Relaxed structures: Al3B4N7

The amount of C in Al3B4N7 was varied, by putting it in place of one N atom (site 5 of 7) in cells of 42 and 14 atoms. In each cell the atoms and the lattice relaxed.

C substituting for N (site 5 of 7) in Al3B4N7 (R3m), 4.76% C, spin-polarized, relaxed in r2SCAN (VASP):
42
Lattice="0 4.8459 0.0003 4.2377 -2.4229 -0.0001 0 -1.6162 -16.1757" pbc="T T T"
N 0 -0.003 -15.487
N 2.825 -0.003 -15.486
N 1.413 2.42 -15.487
B 4.237 -2.419 -13.967
B 2.825 0.004 -13.966
B 1.413 2.427 -13.966
N 1.413 -0.812 -13.43
N 4.237 -0.812 -13.43
N 2.825 1.612 -13.43
Al 1.413 -0.806 -11.558
Al 4.237 -0.806 -11.558
Al 2.825 1.618 -11.558
N 2.825 -1.607 -10.808
N 1.413 0.818 -10.812
N 0 3.241 -10.812
B 2.825 -1.593 -9.288
B 1.401 0.82 -9.292
B 0.011 3.243 -9.292
N 0.018 0.014 -8.752
N 2.825 -0.003 -8.76
N 1.395 2.437 -8.752
Al 0.043 -0.01 -6.872
Al 2.825 -0.009 -6.897
Al 1.37 2.413 -6.872
N 1.441 -0.81 -6.071
N 4.209 -0.81 -6.071
C 2.825 1.646 -6.035
B 1.418 -0.806 -4.535
B 4.232 -0.806 -4.535
B 2.825 1.621 -4.499
N 2.825 -1.607 -3.981
N 1.398 0.789 -3.984
N 0.014 3.212 -3.984
B 2.825 -1.614 -2.452
B 1.404 0.798 -2.456
B 0.008 3.22 -2.456
N 4.237 -2.438 -1.93
N 2.825 -0.014 -1.931
N 1.413 2.408 -1.93
Al 2.825 -0.008 -0.058
Al 1.413 2.414 -0.058
Al 0 4.837 -0.057

C substituting for N (site 5 of 7) in Al3B4N7 (R3m), 4.76% C, spin-polarized, relaxed in PBEsol (Quantum ESPRESSO):
42
Lattice="0 4.8553 -0.0002 4.2058 -2.4276 0.0001 0 -1.6177 -16.2376" pbc="T T T"
N 0 0.001 -15.537
N 2.804 0 -15.536
N 1.402 2.428 -15.537
B 0 0.001 -14.018
B 2.804 0.001 -14.017
B 1.402 2.428 -14.018
N 1.402 -0.809 -13.491
N 0 1.619 -13.491
N 2.804 1.619 -13.492
Al 1.402 -0.808 -11.609
Al 0 1.619 -11.609
Al 2.804 1.619 -11.61
N 2.804 -1.619 -10.841
N 1.403 0.811 -10.841
N 4.205 0.811 -10.841
B 2.804 -1.609 -9.322
B 1.395 0.806 -9.322
B 0.007 3.234 -9.322
N 0.014 0.009 -8.797
N 2.804 -0.014 -8.797
N 1.388 2.436 -8.797
Al 0.018 0.009 -6.912
Al 2.804 -0.018 -6.913
Al 1.384 2.437 -6.912
N 1.403 -0.809 -6.073
N 4.204 -0.809 -6.073
C 2.804 1.62 -6.049
B 1.402 -0.809 -4.543
B 0 1.618 -4.543
B 2.804 1.618 -4.512
N 2.804 -1.603 -3.996
N 1.388 0.801 -3.997
N 0.014 3.228 -3.997
B 2.804 -1.612 -2.466
B 1.396 0.805 -2.466
B 0.006 3.233 -2.466
N 2.804 0.001 -1.95
N 1.403 2.426 -1.95
N 4.204 -2.429 -1.95
Al 4.205 -2.428 -0.067
Al 2.804 0 -0.067
Al 1.403 2.427 -0.067

C substituting for N (site 5 of 7) in Al3B4N7 (R3m), 14.3% C, relaxed in r2SCAN (VASP):
14
Lattice="-1.4002 -2.4253 0 -1.4002 2.4253 0 1.4002 0.8084 -16.4269" pbc="T T T"
N 0 0 -15.709
B 0 0 -14.191
N 0 1.617 -13.653
Al 0 1.617 -11.783
N -1.4 0.808 -11.028
B -1.4 0.808 -9.51
N 0 0 -8.974
Al 0 0 -7.099
C -1.4 -0.808 -6.089
B -1.4 -0.808 -4.505
N -1.4 0.808 -3.963
B -1.4 0.808 -2.434
N 0 0 -1.907
Al 0 0 -0.037

C substituting for N (site 5 of 7) in Al3B4N7 (R3m), 14.3% C, relaxed in PBEsol (Quantum ESPRESSO):
14
Lattice="-1.3956 -2.4172 0 -1.3956 2.4172 0 1.3956 0.8057 -16.4866" pbc="T T T"
N 0 0 -15.758
B 0 0 -14.241
N 0 1.611 -13.712
Al 0 1.611 -11.833
N -1.396 0.806 -11.056
B -1.396 0.806 -9.539
N 0 0 -9.013
Al 0 0 -7.127
C -1.396 -0.806 -6.097
B -1.396 -0.806 -4.511
N -1.396 0.806 -3.977
B -1.396 0.806 -2.446
N 0 0 -1.928
Al 0 0 -0.047
